Crystal record: In3GaB4As6Sb2 (P1)

This crystal was built from In2B2As3Sb (Cm; itself made from InAs by substitution) by replacing 25% of the In by Ga in an ordered pattern.

Structure relaxed by r2SCAN in the program VASP. Relaxed separately: PBEsol (VASP).

Computing times, on virtual CPUs of a shared Intel Xeon server
Method | k-points | One run
r2SCAN (VASP) | 5×5×5 | not given
PBEsol (VASP) | 5×5×5 | not given
r2SCAN+D3(BJ) (GPAW) | 5×5×5 | 18 min on 8 CPUs
One run is the wall time to compute the 16-atom cell from scratch, at fixed geometry with those k-points, plus any analysis of its bands, orbitals and charges, which differs between methods.

Optical values are for the mean permittivity over polarisations, from direct transitions, broadened by 0.1 eV or more, and lack excitons, local fields and phonons. They have a k-mesh of their own (8×8×8), which can leave them a few per cent off. Free electrons have Gaussian fillings of 0.2 eV here, and an assumed damping of 0.1 eV. In tests on known metals, the reflectance of orange or red light was typically 5 points off, but up to 30 in coloured ones such as copper and gold. In tests on known crystals, the index and extinction at 193 nm were typically 0.1 off, and at times 0.6. The density of states is a broadened average over interpolated bands, and can be 20% or more from the value at the Fermi level itself.

The crystal is triclinic (P1). Its primitive cell in extended XYZ format, in Å:
16
Lattice="-6.4229 1.8984 -0.0372 0.0031 7.6044 -0.0007 1.1267 -3.801 -6.8322" pbc="T T T"
B -0.363 5.713 -1.173
B -0.425 1.897 -1.148
B -3.074 -1.904 -6.513
B -3.035 1.909 -6.535
As -6.221 1.902 -0.202
As -6.208 5.706 -0.207
As -5.894 7.609 -3.096
As 0.282 1.907 -3.095
As -2.668 -0.007 -5.422
As -2.637 3.813 -5.521
Ga -3.472 -0.008 -3.071
In -3.582 3.78 -3.14
In -0.118 -0.032 -4.758
In -0.116 3.848 -4.756
Sb -2.662 5.716 -1.476
Sb -2.717 1.861 -1.43

Property | Method and value
Formation energy (eV/atom) | r2SCAN gives 0.078, PBEsol gives 0.171
Volume per atom (Å³) | r2SCAN gives 20.88, PBEsol gives 20.50
Reflectance at 589 nm (%) | r2SCAN gives 39.0, PBEsol gives 42.7
Refractive index at 589 nm | r2SCAN gives 4.22, PBEsol gives 4.37
Extinction coefficient at 193 nm | r2SCAN gives 2.67, PBEsol gives 2.56
Density of states within 0.4 eV of E_F (states/eV per atom) | r2SCAN gives 0.10, PBEsol gives 0.18

It has no band gap in r2SCAN.

In r2SCAN it is unstable against its elements.